Relaxed structures: Cd2HgS2Se

Films of Cd2HgS2Se with (100) faces were cut to different thicknesses. Each has the bulk's composition, and bare surfaces. Indices refer to the conventional cell of the ordered crystal (Cmc21). The in-plane lattice was held at the bulk's, and all atoms relaxed.

The (100) surface of Cd2HgS2Se (Cmc21), 6.3 Å film, relaxed in HSE06:
12
Lattice="7.3313 0 0 0 6.9027 0 0 0 17.3292" pbc="T T F"
S 5.985 2.636 6.408
S 1.347 6.087 6.408
Cd 6.521 0.284 6.876
Cd 0.81 3.735 6.876
Se 2.371 2.584 8.665
Hg 5 3.271 8.665
Se 4.961 6.035 8.665
Hg 2.331 6.722 8.665
Cd 6.521 0.284 10.453
Cd 0.81 3.735 10.453
S 5.985 2.636 10.922
S 1.347 6.087 10.922

The (100) surface of Cd2HgS2Se (Cmc21), 6.3 Å film, relaxed in PBEsol:
12
Lattice="7.2585 0 0 0 6.8379 0 0 0 17.3292" pbc="T T F"
S 5.91 2.606 6.401
S 1.348 6.025 6.401
Cd 6.479 0.286 6.926
Cd 0.78 3.705 6.926
Se 2.365 2.557 8.665
Hg 4.996 3.243 8.665
Se 4.894 5.976 8.665
Hg 2.263 6.662 8.665
Cd 6.479 0.286 10.403
Cd 0.78 3.705 10.403
S 5.91 2.606 10.928
S 1.348 6.025 10.928

The (100) surface of Cd2HgS2Se (Cmc21), 6.3 Å film, relaxed in r2SCAN:
12
Lattice="7.323 0 0 0 6.8982 0 0 0 17.3292" pbc="T T F"
S 5.966 2.636 6.385
S 1.357 6.085 6.385
Cd 6.529 0.292 6.894
Cd 0.794 3.741 6.894
Se 2.364 2.582 8.665
Hg 5.025 3.25 8.665
Se 4.959 6.031 8.665
Hg 2.298 6.699 8.665
Cd 6.529 0.292 10.435
Cd 0.794 3.741 10.435
S 5.966 2.636 10.944
S 1.357 6.085 10.944

The (100) surface of Cd2HgS2Se (Cmc21), 12.6 Å film, relaxed in HSE06:
24
Lattice="7.3313 0 0 0 6.9027 0 0 0 23.6164" pbc="T T F"
S 6.035 2.656 6.351
S 1.296 6.107 6.351
Cd 6.515 0.323 6.943
Cd 0.816 3.775 6.943
Hg 4.955 3.38 8.501
Hg 2.376 6.832 8.501
Se 2.398 2.627 8.678
Se 4.933 6.079 8.678
S 6.109 2.632 10.731
S 1.222 6.083 10.731
Cd 6.162 0.075 10.883
Cd 1.169 3.526 10.883
Cd 2.497 0.075 12.734
Cd 4.835 3.526 12.734
S 2.443 2.632 12.886
S 4.888 6.083 12.886
Se 6.064 2.627 14.939
Se 1.267 6.079 14.939
Hg 1.289 3.38 15.116
Hg 6.042 6.832 15.116
Cd 2.85 0.323 16.674
Cd 4.482 3.775 16.674
S 2.369 2.656 17.266
S 4.962 6.107 17.266

The (100) surface of Cd2HgS2Se (Cmc21), 12.6 Å film, relaxed in PBEsol:
24
Lattice="7.2585 0 0 0 6.8379 0 0 0 23.6164" pbc="T T F"
S 5.966 2.623 6.372
S 1.293 6.042 6.372
Cd 6.475 0.326 7.022
Cd 0.783 3.745 7.022
Hg 4.94 3.351 8.531
Hg 2.318 6.77 8.531
Se 2.386 2.606 8.714
Se 4.873 6.025 8.714
S 6.051 2.605 10.745
S 1.208 6.024 10.745
Cd 6.1 0.074 10.889
Cd 1.158 3.493 10.889
Cd 2.471 0.074 12.727
Cd 4.787 3.493 12.727
S 2.422 2.605 12.872
S 4.837 6.024 12.872
Se 6.015 2.606 14.902
Se 1.244 6.025 14.902
Hg 1.311 3.351 15.085
Hg 5.948 6.77 15.085
Cd 2.846 0.326 16.594
Cd 4.413 3.745 16.594
S 2.336 2.623 17.244
S 4.922 6.042 17.244

The (100) surface of Cd2HgS2Se (Cmc21), 12.6 Å film, relaxed in r2SCAN:
24
Lattice="7.323 0 0 0 6.8982 0 0 0 23.6164" pbc="T T F"
S 6.024 2.651 6.327
S 1.299 6.1 6.327
Cd 6.526 0.331 6.969
Cd 0.797 3.78 6.969
Hg 4.961 3.371 8.489
Hg 2.362 6.821 8.489
Se 2.392 2.627 8.687
Se 4.931 6.077 8.687
S 6.103 2.629 10.731
S 1.22 6.078 10.731
Cd 6.158 0.077 10.889
Cd 1.165 3.526 10.889
Cd 2.496 0.077 12.727
Cd 4.827 3.526 12.727
S 2.441 2.629 12.885
S 4.882 6.078 12.885
Se 6.053 2.627 14.93
Se 1.27 6.077 14.93
Hg 1.3 3.371 15.127
Hg 6.023 6.821 15.127
Cd 2.864 0.331 16.647
Cd 4.459 3.78 16.647
S 2.362 2.651 17.29
S 4.961 6.1 17.29

The (100) surface of Cd2HgS2Se (Cmc21), 18.9 Å film, relaxed in HSE06:
36
Lattice="7.3313 0 0 0 6.9027 0 0 0 29.9035" pbc="T T F"
S 6.029 2.677 6.325
S 1.302 6.128 6.325
Cd 6.516 0.342 6.899
Cd 0.815 3.793 6.899
Hg 4.967 3.39 8.491
Hg 2.364 6.842 8.491
Se 2.402 2.641 8.628
Se 4.929 6.092 8.628
S 6.111 2.647 10.719
S 1.221 6.099 10.719
Cd 6.159 0.089 10.822
Cd 1.173 3.54 10.822
Cd 2.479 0.079 12.752
S 2.463 2.635 12.814
Cd 4.852 3.53 12.752
S 4.869 6.087 12.814
Se 6.071 2.652 14.952
Hg 1.285 3.429 14.952
Se 1.261 6.104 14.952
Hg 6.046 6.881 14.952
S 2.463 2.635 17.089
S 4.869 6.087 17.089
Cd 2.479 0.079 17.152
Cd 4.852 3.53 17.152
Cd 6.159 0.089 19.081
Cd 1.173 3.54 19.081
S 6.111 2.647 19.185
S 1.221 6.099 19.185
Se 2.402 2.641 21.276
Se 4.929 6.092 21.276
Hg 4.967 3.39 21.412
Hg 2.364 6.842 21.412
Cd 6.516 0.342 23.004
Cd 0.815 3.793 23.004
S 6.029 2.677 23.578
S 1.302 6.128 23.578

The (100) surface of Cd2HgS2Se (Cmc21), 18.9 Å film, relaxed in PBEsol:
36
Lattice="7.2585 0 0 0 6.8379 0 0 0 29.9035" pbc="T T F"
S 5.958 2.644 6.378
S 1.301 6.063 6.378
Cd 6.478 0.345 7.009
Cd 0.781 3.764 7.009
Hg 4.953 3.36 8.555
Hg 2.305 6.779 8.555
Se 2.39 2.619 8.691
Se 4.869 6.038 8.691
S 6.054 2.618 10.765
S 1.205 6.037 10.765
Cd 6.095 0.085 10.857
Cd 1.164 3.504 10.857
Cd 2.456 0.081 12.771
S 2.441 2.609 12.83
Cd 4.803 3.5 12.771
S 4.818 6.028 12.83
Se 6.006 2.633 14.952
Hg 1.281 3.395 14.952
Se 1.252 6.052 14.952
Hg 5.978 6.814 14.952
Cd 2.456 0.081 17.132
S 2.441 2.609 17.074
Cd 4.803 3.5 17.132
S 4.818 6.028 17.074
Cd 6.095 0.085 19.046
Cd 1.164 3.504 19.046
S 6.054 2.618 19.138
S 1.205 6.037 19.138
Se 2.39 2.619 21.212
Se 4.869 6.038 21.212
Hg 4.953 3.36 21.348
Hg 2.305 6.779 21.348
Cd 6.478 0.345 22.895
Cd 0.781 3.764 22.895
S 5.958 2.644 23.525
S 1.301 6.063 23.525

The (100) surface of Cd2HgS2Se (Cmc21), 18.9 Å film, relaxed in r2SCAN:
36
Lattice="7.323 0 0 0 6.8982 0 0 0 29.9035" pbc="T T F"
S 6.015 2.673 6.305
S 1.308 6.122 6.305
Cd 6.528 0.351 6.924
Cd 0.795 3.8 6.924
Hg 4.978 3.381 8.489
Hg 2.345 6.83 8.489
Se 2.397 2.641 8.632
Se 4.926 6.09 8.632
S 6.106 2.643 10.726
S 1.217 6.092 10.726
Cd 6.151 0.088 10.823
Cd 1.172 3.537 10.823
Cd 2.477 0.08 12.751
S 2.462 2.631 12.81
Cd 4.846 3.529 12.751
S 4.861 6.08 12.81
Se 6.056 2.657 14.952
Hg 1.286 3.426 14.952
Se 1.267 6.106 14.952
Hg 6.037 6.875 14.952
S 2.462 2.631 17.094
S 4.861 6.08 17.094
Cd 2.477 0.08 17.152
Cd 4.846 3.529 17.152
Cd 6.151 0.088 19.08
Cd 1.172 3.537 19.08
S 6.106 2.643 19.178
S 1.217 6.092 19.178
Se 2.397 2.641 21.271
Se 4.926 6.09 21.271
Hg 4.978 3.381 21.415
Hg 2.345 6.83 21.415
Cd 6.528 0.351 22.98
Cd 0.795 3.8 22.98
S 6.015 2.673 23.599
S 1.308 6.122 23.599
